Relaxed structures: ScTaGe2Te2

In ScTaGe2Te2, one Ge atom in 8 was replaced by Si, Ga or Bi. All runs used one cell of 24 atoms, in which the atoms and the lattice relaxed.

Si substituting for Ge in ScTaGe2Te2 (P4mm), 1 in 8, relaxed in PBEsol (VASP):
{"group": "Imm2", "cell": {"a": 7.591, "b": 7.594, "c": 16.738}, "sites": [["Ge", "2a", 0, 0, 0.497], ["Ge", "2a", 0, 0, 0.9974], ["Ge", "2b", 0, 0.5, 0.4972], ["Ge", "8e", 0.2465, 0.253, 0.9974], ["Sc", "4d", 0, 0.2499, 0.6251], ["Sc", "4d", 0, 0.2517, 0.1251], ["Si", "2b", 0, 0.5, 0.9956], ["Ta", "4c", 0.2457, 0.5, 0.8773], ["Ta", "4c", 0.2498, 0.5, 0.3771], ["Te", "4c", 0.2498, 0.5, 0.1915], ["Te", "4c", 0.25, 0.5, 0.6911], ["Te", "4d", 0, 0.2487, 0.8116], ["Te", "4d", 0, 0.2491, 0.3127]]}

Ga substituting for Ge in ScTaGe2Te2 (P4mm), 1 in 8, relaxed in PBEsol (VASP):
{"group": "Imm2", "cell": {"a": 7.585, "b": 7.589, "c": 16.795}, "sites": [["Ga", "2a", 0, 0, 0.2523], ["Ge", "2a", 0, 0, 0.752], ["Ge", "2b", 0, 0.5, 0.2529], ["Ge", "2b", 0, 0.5, 0.7523], ["Ge", "8e", 0.2471, 0.2477, 0.2527], ["Sc", "4c", 0.2483, 0.5, 0.6235], ["Sc", "4c", 0.2498, 0.5, 0.1247], ["Ta", "4d", 0, 0.2497, 0.8729], ["Ta", "4d", 0, 0.2522, 0.3744], ["Te", "4c", 0.2492, 0, 0.9385], ["Te", "4c", 0.25, 0, 0.4381], ["Te", "4d", 0, 0.2492, 0.5583], ["Te", "4d", 0, 0.2495, 0.0594]]}

Bi substituting for Ge in ScTaGe2Te2 (P4mm), 1 in 8, relaxed in PBEsol (VASP):
{"group": "Imm2", "cell": {"a": 7.734, "b": 7.75, "c": 16.662}, "sites": [["Bi", "2a", 0, 0, 0.2534], ["Ge", "2a", 0, 0, 0.7553], ["Ge", "2b", 0, 0.5, 0.2515], ["Ge", "2b", 0, 0.5, 0.7526], ["Ge", "8e", 0.2397, 0.2384, 0.7539], ["Sc", "4c", 0.2428, 0.5, 0.6218], ["Sc", "4c", 0.2484, 0, 0.6235], ["Ta", "4d", 0, 0.2578, 0.8747], ["Ta", "4d", 0, 0.27, 0.3761], ["Te", "4c", 0.2419, 0, 0.9381], ["Te", "4c", 0.2426, 0, 0.4361], ["Te", "4d", 0, 0.2516, 0.5572], ["Te", "4d", 0, 0.2526, 0.0584]]}
